Computed properties of GaNbC2 (P63mc)

GaNbC2 was built from GaVC2 (P63mc; itself made from SiC by substitution) by replacing V by Nb.

We optimised the atoms and lattice with plane-wave PBEsol in VASP, keeping the symmetry. For comparison we relaxed it with the machine-learned potential PET-OMat-S.

Computing times, on virtual CPUs of a shared server
Method | k-points | One run
PBEsol (VASP) | 9×9×3 | 88 s on 1 CPU
PET-OMat-S | n/a | under 1 s on 1 CPU
One run is the wall time to compute the 8-atom cell from scratch, at fixed geometry with those k-points, plus any analysis of its bands, orbitals and charges, which differs between methods.

The formation energy's elemental references include diamond-cubic C.

The crystal is hexagonal (P63mc). Its primitive cell in extended XYZ format, in Å:
8
Lattice="3.4365 0 0 -1.7183 2.9761 0 0 0 10.2619" pbc="T T T"
C 1.718 0.992 7.626
C 0 1.984 2.495
C 0 0 5.086
C 0 0 10.217
Nb 0 0 7.081
Nb 0 0 1.95
Ga 1.718 0.992 9.72
Ga 0 1.984 4.589

Nb has 4 C at 2.00 to 2.06 Å; Ga has 4 C at 2.05 to 2.09 Å.

Band gap (eV): PBEsol gives 0.20
Formation energy (eV/atom): PBEsol gives 0.325, PET-OMat-S gives 0.337
Volume per atom (Å³): PBEsol gives 13.12, PET-OMat-S gives 13.65
Bulk modulus (GPa): PET-OMat-S gives 146

At 0 K, PET-OMat-S finds no imaginary vibration in a supercell of 32 atoms. In PBEsol it is unstable against its elements.